Relaxed structures: Y6AsSb5

One point defect at a time was put into Y6AsSb5: Sb vacancy (site 1 of 3); Y-on-Sb antisite (site 2 of 3). The perfect cell has 36 atoms. Its lattice was held, and the atoms relaxed.

A neutral Sb vacancy (site 1 of 3) in Y6AsSb5 (C2/m), 36-atom cell, relaxed in r2SCAN:
{"group": "C2/m", "cell": {"a": 14.419, "b": 13.033, "c": 12.297, "beta": 115.21}, "sites": [["As", "2c", 0, 0, 0.5], ["As", "4i", 0.1685, 0.5, 0.8344], ["Sb", "4g", 0, 0.327, 0], ["Sb", "4h", 0, 0.3337, 0.5], ["Sb", "4i", 0.1663, 0.5, 0.333], ["Sb", "8j", 0.1651, 0.1686, 0.3313], ["Sb", "8j", 0.1672, 0.166, 0.8347], ["Y", "4i", 0.0009, 0, 0.2641], ["Y", "4i", 0.1641, 0.5, 0.0752], ["Y", "4i", 0.1686, 0.5, 0.5911], ["Y", "8j", 0.0044, 0.3384, 0.7527], ["Y", "8j", 0.1629, 0.1623, 0.5808], ["Y", "8j", 0.1729, 0.1613, 0.087]]}

A neutral Sb vacancy (site 1 of 3) in Y6AsSb5 (C2/m), 36-atom cell, relaxed in PBEsol:
{"group": "C2/m", "cell": {"a": 14.207, "b": 12.841, "c": 12.119, "beta": 115.22}, "sites": [["As", "2c", 0, 0, 0.5], ["As", "4i", 0.1681, 0.5, 0.8342], ["Sb", "4g", 0, 0.3264, 0], ["Sb", "4h", 0, 0.3341, 0.5], ["Sb", "4i", 0.1663, 0.5, 0.333], ["Sb", "8j", 0.1653, 0.1696, 0.3315], ["Sb", "8j", 0.1678, 0.1662, 0.8348], ["Y", "4i", 0.001, 0, 0.2639], ["Y", "4i", 0.1638, 0.5, 0.0751], ["Y", "4i", 0.1693, 0.5, 0.5914], ["Y", "8j", 0.0049, 0.3383, 0.7528], ["Y", "8j", 0.1623, 0.162, 0.5805], ["Y", "8j", 0.1727, 0.1605, 0.0868]]}

A neutral Y-on-Sb antisite (site 2 of 3) in Y6AsSb5 (C2/m), 36-atom cell, relaxed in r2SCAN:
36
Lattice="-1.2569 -6.5165 -7.0989 -1.2569 6.5165 -7.0989 10.042 0 -7.0973" pbc="T T T"
As 2.575 -0.1 -17.631
Y 4.174 -2.002 -16.338
Y 7.542 0.011 -15.997
Y 0.054 -0.005 -15.93
Sb 4.861 -4.236 -14.166
Sb 8.727 -2.178 -14.185
Sb 4.865 -0.025 -14.151
Sb 8.683 2.225 -14.177
Y -1.065 -2.134 -12.498
Y 6.265 -2.079 -12.352
Y -1.296 2.145 -12.403
Y 6.236 2.101 -12.349
Y 2.371 0.225 -12.247
Y 2.593 -4.712 -11.966
Sb 7.764 4.346 -10.847
Sb 3.65 -2.136 -10.719
As -0.098 -0.023 -10.688
Sb -0.044 -4.356 -10.569
Sb 7.477 -4.332 -10.641
As 7.467 0.024 -10.63
Sb 3.68 2.315 -10.446
Y 0.892 1.984 -9.053
Y 4.95 -4.368 -8.876
Y 1.157 -2.057 -8.893
Y 8.685 -2.078 -8.92
Y 5.06 0.009 -8.894
Y 8.705 2.108 -8.899
Y 3.333 3.714 -7.232
Sb 2.464 -4.236 -7.084
Sb 6.222 -2.19 -7.081
Sb 10.024 -0.001 -7.096
Sb 2.473 0.203 -7.085
Y 3.748 -2.058 -5.261
Y -0.149 0.044 -5.276
Y 7.455 0.029 -5.324
Sb 1.207 -2.123 -3.535

A neutral Y-on-Sb antisite (site 2 of 3) in Y6AsSb5 (C2/m), 36-atom cell, relaxed in PBEsol:
36
Lattice="-1.2373 -6.4203 -6.9951 -1.2373 6.4203 -6.9951 9.8965 0 -6.9955" pbc="T T T"
As 2.516 -0.102 -17.364
Y 4.22 -1.976 -16.179
Y 7.427 -0.002 -15.751
Sb 4.787 -4.16 -13.977
Sb 8.594 -2.173 -13.975
Sb 4.891 4.235 -13.966
Sb 4.753 -0.057 -13.942
Sb 8.538 2.194 -13.946
Y -0.95 -2.093 -12.381
Y 6.173 -2.061 -12.16
Y 6.116 2.043 -12.157
Y -1.275 2.1 -12.193
Y 2.337 0.255 -12.002
Y 2.53 -4.62 -11.849
Sb 7.745 4.274 -10.774
Sb 3.592 -2.108 -10.563
Sb 7.36 -4.286 -10.477
As -0.103 -0.022 -10.507
As 7.353 0.008 -10.471
Sb -0.064 -4.282 -10.438
Sb 3.637 2.303 -10.249
Y 0.903 1.957 -8.852
Y 4.853 -4.32 -8.756
Y 8.551 -2.06 -8.785
Y 1.134 -2.037 -8.764
Y 8.563 2.065 -8.774
Y 1.248 -6.378 -8.724
Y 4.976 -0.008 -8.746
Y 3.384 3.883 -7.201
Sb 2.418 -4.182 -6.969
Sb 9.865 -0.004 -6.985
Sb 2.424 0.136 -6.974
Y 7.318 0.03 -5.253
Y 3.694 -2.034 -5.168
Y -0.158 0.02 -5.198
Sb 1.194 -2.103 -3.458
